Relaxed structures: PbI2

In a sheet of PbI2, one Pb atom in 12 was replaced by Ag or Sn. All runs used one cell of 36 atoms, in which the atoms and the in-plane lattice relaxed.

A sheet of PbI2, relaxed in r2SCAN:
36
Lattice="-13.8776 8.0123 0 0 -16.0245 0 0 0 16.8336" pbc="T T F"
I -4.626 -10.683 6.554
I 0 -10.683 6.554
I -11.565 -6.677 6.554
I -6.939 -6.677 6.554
I -2.313 -6.677 6.554
I -9.252 -2.671 6.554
I -4.626 -2.671 6.554
I 0 -2.671 6.554
I -11.565 1.335 6.554
I -6.939 1.335 6.554
I -2.313 1.335 6.554
I -9.252 5.342 6.554
Pb -2.313 -12.018 8.417
Pb -9.252 -8.012 8.417
Pb -4.626 -8.012 8.417
Pb 0 -8.012 8.417
Pb -11.565 -4.006 8.417
Pb -6.939 -4.006 8.417
Pb -2.313 -4.006 8.417
Pb -9.252 0 8.417
Pb -4.626 0 8.417
Pb 0 0 8.417
Pb -11.565 4.006 8.417
Pb -6.939 4.006 8.417
I 0 -13.354 10.279
I -6.939 -9.348 10.279
I -2.313 -9.348 10.279
I -9.252 -5.342 10.279
I -4.626 -5.342 10.279
I 0 -5.341 10.279
I -11.565 -1.335 10.279
I -6.939 -1.335 10.279
I -2.313 -1.335 10.279
I -9.252 2.671 10.279
I -4.626 2.671 10.279
I -11.565 6.677 10.279

A sheet of PbI2, relaxed in HISS:
36
Lattice="-13.8947 8.0221 0 0 -16.0442 0 0 0 16.8336" pbc="T T F"
I -4.632 -10.696 6.588
I 0 -10.696 6.588
I -11.579 -6.685 6.588
I -6.947 -6.685 6.588
I -2.316 -6.685 6.588
I -9.263 -2.674 6.588
I -4.632 -2.674 6.588
I 0 -2.674 6.588
I -11.579 1.337 6.588
I -6.947 1.337 6.588
I -2.316 1.337 6.588
I -9.263 5.348 6.588
Pb -2.316 -12.033 8.417
Pb -9.263 -8.022 8.417
Pb -4.632 -8.022 8.417
Pb 0 -8.022 8.417
Pb -11.579 -4.011 8.417
Pb -6.947 -4.011 8.417
Pb -2.316 -4.011 8.417
Pb -9.263 0 8.417
Pb -4.632 0 8.417
Pb 0 0 8.417
Pb -11.579 4.011 8.417
Pb -6.947 4.011 8.417
I 0 -13.37 10.246
I -6.947 -9.359 10.246
I -2.316 -9.359 10.246
I -9.263 -5.348 10.246
I -4.632 -5.348 10.246
I 0 -5.348 10.246
I -11.579 -1.337 10.246
I -6.947 -1.337 10.246
I -2.316 -1.337 10.246
I -9.263 2.674 10.246
I -4.632 2.674 10.246
I -11.579 6.685 10.246

Ag substituting for Pb in a sheet of PbI2, 1 in 12, spin-polarized, relaxed in r2SCAN:
36
Lattice="-13.7807 7.9563 0 0 -15.9126 0 0 0 16.8336" pbc="T T F"
I -4.579 -10.622 6.545
I 0 -10.611 6.538
I -6.91 -6.636 6.545
I -2.292 -6.61 6.545
I -9.202 -2.666 6.545
I -4.591 -2.651 6.538
I -11.488 1.346 6.545
I -6.871 1.32 6.545
I -9.19 5.306 6.538
I -11.67 -6.737 6.66
I 0 -2.438 6.66
I -2.111 1.219 6.66
Pb -2.273 -11.975 8.417
Pb -9.234 -7.956 8.417
Pb -4.594 -7.956 8.417
Pb 0 -7.956 8.417
Pb -11.508 -4.019 8.417
Pb -6.89 -3.978 8.417
Pb -2.273 -3.937 8.417
Pb -9.187 0 8.417
Pb -4.546 0 8.417
Ag 0 0 8.417
Pb -11.508 4.019 8.417
Pb -6.89 3.978 8.417
I 0 -13.475 10.173
I -2.111 -1.219 10.173
I -11.67 6.737 10.173
I -6.91 -9.276 10.288
I -2.292 -9.302 10.288
I -9.19 -5.306 10.296
I -4.579 -5.29 10.288
I 0 -5.301 10.296
I -11.488 -1.346 10.288
I -6.871 -1.32 10.288
I -9.202 2.666 10.288
I -4.591 2.651 10.296

Ag substituting for Pb in a sheet of PbI2, 1 in 12, spin-polarized, relaxed in PBEsol:
36
Lattice="-13.5241 7.8081 0 0 -15.6163 0 0 0 16.8336" pbc="T T F"
I -4.494 -10.424 6.546
I 0 -10.413 6.539
I -6.78 -6.513 6.546
I -2.25 -6.488 6.546
I -9.03 -2.616 6.546
I -4.506 -2.601 6.539
I -11.274 1.32 6.546
I -6.744 1.295 6.546
I -9.018 5.207 6.539
I -11.47 -6.622 6.674
I 0 -2.372 6.674
I -2.054 1.186 6.674
Pb -2.231 -11.752 8.417
Pb -9.062 -7.808 8.417
Pb -4.508 -7.808 8.417
Pb 0 -7.808 8.417
Pb -11.293 -3.944 8.417
Pb -6.762 -3.904 8.417
Pb -2.231 -3.864 8.417
Pb -9.016 0 8.417
Pb -4.462 0 8.417
Ag 0 0 8.417
Pb -11.293 3.944 8.417
Pb -6.762 3.904 8.417
I 0 -13.245 10.16
I -2.054 -1.186 10.16
I -11.47 6.622 10.16
I -6.78 -9.103 10.288
I -2.25 -9.128 10.288
I -9.018 -5.207 10.295
I -4.494 -5.193 10.288
I 0 -5.203 10.295
I -11.274 -1.32 10.288
I -6.744 -1.295 10.288
I -9.03 2.616 10.288
I -4.506 2.601 10.295

Sn substituting for Pb in a sheet of PbI2, 1 in 12, relaxed in r2SCAN:
36
Lattice="-13.8543 7.9988 0 0 -15.9975 0 0 0 16.8336" pbc="T T F"
I -4.613 -10.669 6.553
I 0 -10.666 6.551
I -11.583 -6.688 6.566
I -6.934 -6.668 6.553
I -2.308 -6.659 6.553
I -9.242 -2.671 6.553
I -4.617 -2.666 6.551
I 0 -2.622 6.566
I -11.546 1.34 6.553
I -6.921 1.331 6.553
I -2.271 1.311 6.566
I -9.237 5.333 6.551
Pb -2.302 -12.01 8.417
Pb -9.25 -7.999 8.417
Pb -4.618 -7.999 8.417
Pb 0 -7.999 8.417
Pb -11.552 -4.011 8.417
Pb -6.927 -3.999 8.417
Pb -2.302 -3.988 8.417
Pb -9.236 0 8.417
Pb -4.605 0 8.417
Sn 0 0 8.417
Pb -11.552 4.011 8.417
Pb -6.927 3.999 8.417
I 0 -13.375 10.268
I -6.934 -9.329 10.28
I -2.308 -9.339 10.28
I -9.237 -5.333 10.283
I -4.613 -5.328 10.28
I 0 -5.332 10.283
I -11.546 -1.34 10.28
I -6.921 -1.331 10.28
I -2.271 -1.311 10.268
I -9.242 2.671 10.28
I -4.617 2.666 10.283
I -11.583 6.688 10.268

Sn substituting for Pb in a sheet of PbI2, 1 in 12, relaxed in PBEsol:
36
Lattice="-13.5956 7.8494 0 0 -15.6989 0 0 0 16.8336" pbc="T T F"
I -4.527 -10.47 6.555
I 0 -10.467 6.552
I -11.368 -6.563 6.567
I -6.804 -6.544 6.555
I -2.265 -6.535 6.555
I -9.069 -2.62 6.555
I -4.531 -2.616 6.552
I 0 -2.572 6.567
I -11.33 1.315 6.555
I -6.792 1.306 6.555
I -2.228 1.286 6.567
I -9.064 5.233 6.552
Pb -2.259 -11.785 8.417
Pb -9.077 -7.849 8.417
Pb -4.532 -7.849 8.417
Pb 0 -7.849 8.417
Pb -11.336 -3.936 8.417
Pb -6.798 -3.925 8.417
Pb -2.259 -3.913 8.417
Pb -9.064 0 8.417
Pb -4.519 0 8.417
Sn 0 0 8.417
Pb -11.336 3.936 8.417
Pb -6.798 3.925 8.417
I 0 -13.126 10.266
I -6.804 -9.155 10.279
I -2.265 -9.164 10.279
I -9.064 -5.233 10.282
I -4.527 -5.229 10.279
I 0 -5.232 10.282
I -11.33 -1.315 10.279
I -6.792 -1.306 10.279
I -2.228 -1.286 10.266
I -9.069 2.62 10.279
I -4.531 2.616 10.282
I -11.368 6.563 10.266

Sn substituting for Pb in a sheet of PbI2, 1 in 12, relaxed in HISS:
36
Lattice="-13.8726 8.0094 0 0 -16.0188 0 0 0 16.8336" pbc="T T F"
I -4.619 -10.683 6.587
I 0 -10.68 6.584
I -11.596 -6.695 6.598
I -6.942 -6.677 6.587
I -2.311 -6.668 6.587
I -9.253 -2.674 6.587
I -4.623 -2.669 6.584
I 0 -2.629 6.598
I -11.561 1.341 6.587
I -6.931 1.333 6.587
I -2.277 1.314 6.598
I -9.249 5.34 6.584
Pb -2.306 -12.025 8.417
Pb -9.261 -8.009 8.417
Pb -4.624 -8.009 8.417
Pb 0 -8.009 8.417
Pb -11.567 -4.016 8.417
Pb -6.936 -4.005 8.417
Pb -2.306 -3.994 8.417
Pb -9.248 0 8.417
Pb -4.612 0 8.417
Sn 0 0 8.417
Pb -11.567 4.016 8.417
Pb -6.936 4.005 8.417
I 0 -13.39 10.236
I -2.311 -9.35 10.247
I -6.942 -9.342 10.247
I -9.249 -5.34 10.249
I -4.619 -5.336 10.247
I 0 -5.338 10.249
I -11.561 -1.341 10.247
I -6.931 -1.333 10.247
I -2.277 -1.314 10.236
I -9.253 2.674 10.247
I -4.623 2.669 10.249
I -11.596 6.695 10.236
